Relaxed structures: Ba3Al2Ge4

Films of Ba3Al2Ge4 with (010) faces were cut to different thicknesses. Each has the bulk's composition, and bare surfaces. Indices refer to the conventional cell of the ordered crystal (C2/m). The in-plane lattice was held at the bulk's, and all atoms relaxed.

The (010) surface of Ba3Al2Ge4 (C2/m), 4.3 Å film, relaxed in PBEsol (GPAW):
18
Lattice="8.9959 0 0 -4.2599 12.1936 0 0 0 15.1635" pbc="T T F"
Ba 5.979 1.396 5.993
Ba -1.243 10.798 5.993
Ge -0.265 2.895 6.598
Ge 5.001 9.299 6.598
Al 2.258 2.8 6.724
Ba -2.13 6.097 6.715
Al 2.478 9.393 6.724
Ge 3.422 5.078 6.916
Ge 1.314 7.116 6.916
Ge 3.444 1.019 8.247
Ge 1.292 11.174 8.247
Ba 0 0 8.449
Al 4.608 3.297 8.44
Al 0.128 8.897 8.44
Ge 7.131 3.202 8.566
Ge -2.395 8.991 8.566
Ba 0.887 4.701 9.171
Ba 3.849 7.493 9.171

The (010) surface of Ba3Al2Ge4 (C2/m), 6.5 Å film, relaxed in PBEsol (GPAW):
27
Lattice="8.9959 0 0 -4.2599 12.1936 0 0 0 17.3271" pbc="T T F"
Ba 5.806 1.595 6.171
Ba -2.13 6.097 6.223
Ba -1.07 10.599 6.171
Ge 3.892 4.359 6.362
Ge 0.844 7.835 6.362
Ge -0.281 2.912 6.48
Ge 5.017 9.281 6.48
Al 2.272 2.524 6.976
Al 2.464 9.67 6.976
Ba 0 0 8.664
Ge 3.528 1.036 8.664
Ge 7.493 3.096 8.664
Al 4.597 3.56 8.664
Ba 1.092 5.131 8.664
Ba 3.644 7.062 8.664
Al 0.139 8.634 8.664
Ge -2.757 9.098 8.664
Ge 1.208 11.158 8.664
Al 2.272 2.524 10.351
Al 2.464 9.67 10.351
Ge -0.281 2.912 10.847
Ge 5.017 9.281 10.847
Ge 3.892 4.359 10.965
Ge 0.844 7.835 10.965
Ba -2.13 6.097 11.104
Ba 5.806 1.595 11.156
Ba -1.07 10.599 11.156

The (010) surface of Ba3Al2Ge4 (C2/m), 8.7 Å film, relaxed in PBEsol (GPAW):
36
Lattice="8.9959 0 0 -4.2599 12.1936 0 0 0 19.4906" pbc="T T F"
Ba 5.698 1.55 6.341
Ba -2.13 6.097 6.269
Ba -0.962 10.644 6.341
Ge -0.477 3.004 6.45
Ge 3.82 4.425 6.477
Ge 0.916 7.769 6.477
Ge 5.213 9.189 6.45
Al 2.034 2.683 6.676
Al 2.702 9.51 6.676
Ba 0 0 8.455
Ge 3.148 1.399 8.583
Ge 1.588 10.794 8.583
Ge 7.295 3.319 8.679
Ba 1.09 5.028 8.662
Ba 3.646 7.166 8.662
Ge -2.559 8.875 8.679
Al 4.649 3.605 8.776
Al 0.087 8.588 8.776
Al 2.217 2.492 10.715
Al 2.519 9.702 10.715
Ba 5.776 1.069 10.829
Ge -0.429 2.778 10.812
Ge 5.165 9.415 10.812
Ba -1.04 11.125 10.829
Ge 3.718 4.697 10.907
Ge 1.018 7.496 10.907
Ba -2.13 6.097 11.036
Al 4.832 3.413 12.814
Al -0.096 8.78 12.814
Ge 3.046 1.672 13.014
Ge 7.343 3.092 13.04
Ge -2.607 9.101 13.04
Ge 1.69 10.522 13.014
Ba 0 0 13.221
Ba 1.168 4.547 13.15
Ba 3.568 7.647 13.15
